Relaxed structures: GeSi3C

One point defect at a time was put into GeSi3C: Si-on-C antisite; Ge-on-Si antisite (site 1 of 3); C-on-Ge antisite. The perfect cell has 40 atoms. Its lattice was held, and the atoms relaxed.

GeSi3C (R-3m), relaxed in PBEsol:
{"group": "R-3m", "cell": {"a": 3.609, "c": 45.241}, "sites": [["C", "6c", 0, 0, 0.0169], ["Ge", "6c", 0, 0, 0.3652], ["Si", "6c", 0, 0, 0.1767], ["Si", "6c", 0, 0, 0.2284], ["Si", "6c", 0, 0, 0.4183]]}

GeSi3C (R-3m), relaxed in r2SCAN+SOC:
{"group": "R-3m", "cell": {"a": 3.624, "c": 45.225}, "sites": [["C", "6c", 0, 0, 0.017], ["Ge", "6c", 0, 0, 0.3656], ["Si", "6c", 0, 0, 0.1765], ["Si", "6c", 0, 0, 0.2283], ["Si", "6c", 0, 0, 0.4187]]}

A neutral Si-on-C antisite in GeSi3C (R-3m), 40-atom cell, relaxed in r2SCAN:
{"group": "R3m", "cell": {"a": 7.246, "c": 45.24}, "sites": [["C", "3a", 0, 0, 0.0234], ["C", "9b", 0.0046, 0.5023, 0.0167], ["C", "9b", 0.0079, 0.5039, 0.9826], ["Ge", "3a", 0, 0, 0.3654], ["Ge", "3a", 0, 0, 0.6341], ["Ge", "9b", 0.0029, 0.5014, 0.3667], ["Ge", "9b", 0.1811, 0.3621, 0.9664], ["Si", "3a", 0, 0, 0.174], ["Si", "3a", 0, 0, 0.225], ["Si", "3a", 0, 0, 0.4181], ["Si", "3a", 0, 0, 0.5813], ["Si", "3a", 0, 0, 0.7735], ["Si", "3a", 0, 0, 0.8249], ["Si", "3a", 0, 0, 0.9822], ["Si", "9b", 0.0014, 0.5007, 0.1771], ["Si", "9b", 0.0047, 0.5024, 0.4195], ["Si", "9b", 0.1669, 0.3337, 0.5622], ["Si", "9b", 0.1676, 0.3352, 0.1047], ["Si", "9b", 0.1687, 0.3375, 0.1564], ["Si", "9b", 0.1713, 0.3426, 0.9137]]}

A neutral Si-on-C antisite in GeSi3C (R-3m), 40-atom cell, relaxed in PBEsol:
{"group": "R3m", "cell": {"a": 7.218, "c": 45.241}, "sites": [["C", "3a", 0, 0, 0.0234], ["C", "9b", 0.0042, 0.5021, 0.0166], ["C", "9b", 0.0073, 0.5037, 0.9828], ["Ge", "3a", 0, 0, 0.3649], ["Ge", "3a", 0, 0, 0.6348], ["Ge", "9b", 0.0041, 0.5021, 0.3663], ["Ge", "9b", 0.1824, 0.3647, 0.9667], ["Si", "3a", 0, 0, 0.1736], ["Si", "3a", 0, 0, 0.2244], ["Si", "3a", 0, 0, 0.4175], ["Si", "3a", 0, 0, 0.5821], ["Si", "3a", 0, 0, 0.7739], ["Si", "3a", 0, 0, 0.8251], ["Si", "3a", 0, 0, 0.9821], ["Si", "9b", 0.002, 0.501, 0.1775], ["Si", "9b", 0.0057, 0.5029, 0.4192], ["Si", "9b", 0.1667, 0.3334, 0.5625], ["Si", "9b", 0.1678, 0.3356, 0.1045], ["Si", "9b", 0.1695, 0.3389, 0.1561], ["Si", "9b", 0.1721, 0.3442, 0.914]]}

A neutral Si-on-C antisite in GeSi3C (R-3m), 40-atom cell, relaxed in r2SCAN+SOC:
{"group": "R3m", "cell": {"a": 7.248, "c": 45.225}, "sites": [["C", "3a", 0, 0, 0.0234], ["C", "9b", 0.0047, 0.5023, 0.0167], ["C", "9b", 0.0079, 0.504, 0.9826], ["Ge", "3a", 0, 0, 0.3654], ["Ge", "3a", 0, 0, 0.6341], ["Ge", "9b", 0.0029, 0.5014, 0.3667], ["Ge", "9b", 0.1811, 0.3622, 0.9665], ["Si", "3a", 0, 0, 0.174], ["Si", "3a", 0, 0, 0.225], ["Si", "3a", 0, 0, 0.4181], ["Si", "3a", 0, 0, 0.5814], ["Si", "3a", 0, 0, 0.7735], ["Si", "3a", 0, 0, 0.8249], ["Si", "3a", 0, 0, 0.9822], ["Si", "9b", 0.0015, 0.5007, 0.1771], ["Si", "9b", 0.0047, 0.5024, 0.4195], ["Si", "9b", 0.1668, 0.3336, 0.5622], ["Si", "9b", 0.1676, 0.3352, 0.1047], ["Si", "9b", 0.1687, 0.3374, 0.1564], ["Si", "9b", 0.1712, 0.3425, 0.9137]]}

A neutral Ge-on-Si antisite (site 1 of 3) in GeSi3C (R-3m), 40-atom cell, relaxed in r2SCAN:
{"group": "R3m", "cell": {"a": 7.246, "c": 45.24}, "sites": [["C", "3a", 0, 0, 0.0171], ["C", "3a", 0, 0, 0.9831], ["C", "9b", 0, 0.5, 0.017], ["C", "9b", 0.1668, 0.3335, 0.3163], ["Ge", "3a", 0, 0, 0.1768], ["Ge", "3a", 0, 0, 0.3655], ["Ge", "3a", 0, 0, 0.6344], ["Ge", "9b", 0.0001, 0.5, 0.3656], ["Ge", "9b", 0.0007, 0.5003, 0.6345], ["Si", "3a", 0, 0, 0.2292], ["Si", "3a", 0, 0, 0.4185], ["Si", "3a", 0, 0, 0.5813], ["Si", "3a", 0, 0, 0.7717], ["Si", "3a", 0, 0, 0.8235], ["Si", "9b", 0.0001, 0.5, 0.1765], ["Si", "9b", 0.0002, 0.5001, 0.4187], ["Si", "9b", 0.0004, 0.5002, 0.2283], ["Si", "9b", 0.0014, 0.5007, 0.5814], ["Si", "9b", 0.1669, 0.3338, 0.1048], ["Si", "9b", 0.1684, 0.3367, 0.1566]]}

A neutral Ge-on-Si antisite (site 1 of 3) in GeSi3C (R-3m), 40-atom cell, relaxed in PBEsol:
{"group": "R3m", "cell": {"a": 7.218, "c": 45.241}, "sites": [["C", "3a", 0, 0, 0.0171], ["C", "3a", 0, 0, 0.9832], ["C", "9b", 0, 0.5, 0.0169], ["C", "9b", 0.1668, 0.3335, 0.3164], ["Ge", "3a", 0, 0, 0.1771], ["Ge", "3a", 0, 0, 0.365], ["Ge", "3a", 0, 0, 0.6348], ["Ge", "9b", 0.0001, 0.5, 0.3652], ["Ge", "9b", 0.0008, 0.5004, 0.6349], ["Si", "3a", 0, 0, 0.2294], ["Si", "3a", 0, 0, 0.418], ["Si", "3a", 0, 0, 0.5818], ["Si", "3a", 0, 0, 0.7716], ["Si", "3a", 0, 0, 0.8233], ["Si", "9b", 0, 0.5, 0.1767], ["Si", "9b", 0.0003, 0.5001, 0.4182], ["Si", "9b", 0.0006, 0.5003, 0.2283], ["Si", "9b", 0.0018, 0.5009, 0.5819], ["Si", "9b", 0.1669, 0.3338, 0.1048], ["Si", "9b", 0.1685, 0.3369, 0.1563]]}

A neutral Ge-on-Si antisite (site 1 of 3) in GeSi3C (R-3m), 40-atom cell, relaxed in r2SCAN+SOC:
{"group": "R3m", "cell": {"a": 7.248, "c": 45.225}, "sites": [["C", "3a", 0, 0, 0.0171], ["C", "3a", 0, 0, 0.9831], ["C", "9b", 0, 0.5, 0.017], ["C", "9b", 0.1668, 0.3335, 0.3163], ["Ge", "3a", 0, 0, 0.1768], ["Ge", "3a", 0, 0, 0.3655], ["Ge", "3a", 0, 0, 0.6344], ["Ge", "9b", 0.0001, 0.5, 0.3656], ["Ge", "9b", 0.0007, 0.5003, 0.6345], ["Si", "3a", 0, 0, 0.2292], ["Si", "3a", 0, 0, 0.4184], ["Si", "3a", 0, 0, 0.5814], ["Si", "3a", 0, 0, 0.7716], ["Si", "3a", 0, 0, 0.8235], ["Si", "9b", 0, 0.5, 0.1765], ["Si", "9b", 0.0002, 0.5001, 0.4187], ["Si", "9b", 0.0004, 0.5002, 0.2283], ["Si", "9b", 0.0014, 0.5007, 0.5814], ["Si", "9b", 0.1669, 0.3338, 0.1048], ["Si", "9b", 0.1684, 0.3368, 0.1566]]}

A neutral C-on-Ge antisite in GeSi3C (R-3m), 40-atom cell, relaxed in r2SCAN:
{"group": "R3m", "cell": {"a": 7.246, "c": 45.24}, "sites": [["C", "3a", 0, 0, 0.1365], ["C", "3a", 0, 0, 0.4823], ["C", "3a", 0, 0, 0.5162], ["C", "9b", 0.1795, 0.3591, 0.8482], ["C", "9b", 0.1937, 0.3874, 0.8151], ["Ge", "3a", 0, 0, 0.8605], ["Ge", "9b", 0.0069, 0.5035, 0.8651], ["Ge", "9b", 0.015, 0.5075, 0.1333], ["Si", "3a", 0, 0, 0.0918], ["Si", "3a", 0, 0, 0.2741], ["Si", "3a", 0, 0, 0.3272], ["Si", "3a", 0, 0, 0.6759], ["Si", "3a", 0, 0, 0.7282], ["Si", "3a", 0, 0, 0.9154], ["Si", "9b", 0.0034, 0.5017, 0.0806], ["Si", "9b", 0.0041, 0.502, 0.9188], ["Si", "9b", 0.0094, 0.5047, 0.6783], ["Si", "9b", 0.0187, 0.5094, 0.7308], ["Si", "9b", 0.1679, 0.3358, 0.6563], ["Si", "9b", 0.1688, 0.3375, 0.604]]}

A neutral C-on-Ge antisite in GeSi3C (R-3m), 40-atom cell, relaxed in PBEsol:
{"group": "R3m", "cell": {"a": 7.218, "c": 45.241}, "sites": [["C", "3a", 0, 0, 0.1381], ["C", "3a", 0, 0, 0.4835], ["C", "3a", 0, 0, 0.5159], ["C", "9b", 0.1904, 0.3808, 0.8475], ["C", "9b", 0.2122, 0.4245, 0.8163], ["Ge", "3a", 0, 0, 0.8526], ["Ge", "9b", 0.0012, 0.5006, 0.1342], ["Ge", "9b", 0.013, 0.5065, 0.8661], ["Si", "3a", 0, 0, 0.0928], ["Si", "3a", 0, 0, 0.2753], ["Si", "3a", 0, 0, 0.3281], ["Si", "3a", 0, 0, 0.6748], ["Si", "3a", 0, 0, 0.7272], ["Si", "3a", 0, 0, 0.9104], ["Si", "9b", 0.0022, 0.5011, 0.081], ["Si", "9b", 0.0038, 0.5019, 0.9197], ["Si", "9b", 0.0121, 0.506, 0.679], ["Si", "9b", 0.0217, 0.5108, 0.7312], ["Si", "9b", 0.1696, 0.3392, 0.6555], ["Si", "9b", 0.1748, 0.3495, 0.6033]]}

A neutral C-on-Ge antisite in GeSi3C (R-3m), 40-atom cell, relaxed in r2SCAN+SOC:
{"group": "R3m", "cell": {"a": 7.248, "c": 45.225}, "sites": [["C", "3a", 0, 0, 0.1365], ["C", "3a", 0, 0, 0.4823], ["C", "3a", 0, 0, 0.5162], ["C", "9b", 0.1794, 0.3588, 0.8482], ["C", "9b", 0.1934, 0.3869, 0.8151], ["Ge", "3a", 0, 0, 0.8606], ["Ge", "9b", 0.0069, 0.5034, 0.8651], ["Ge", "9b", 0.015, 0.5075, 0.1333], ["Si", "3a", 0, 0, 0.0918], ["Si", "3a", 0, 0, 0.2741], ["Si", "3a", 0, 0, 0.3272], ["Si", "3a", 0, 0, 0.6759], ["Si", "3a", 0, 0, 0.7282], ["Si", "3a", 0, 0, 0.9155], ["Si", "9b", 0.0033, 0.5017, 0.0806], ["Si", "9b", 0.0041, 0.502, 0.9188], ["Si", "9b", 0.0094, 0.5047, 0.6783], ["Si", "9b", 0.0187, 0.5094, 0.7308], ["Si", "9b", 0.1679, 0.3358, 0.6563], ["Si", "9b", 0.1687, 0.3374, 0.604]]}
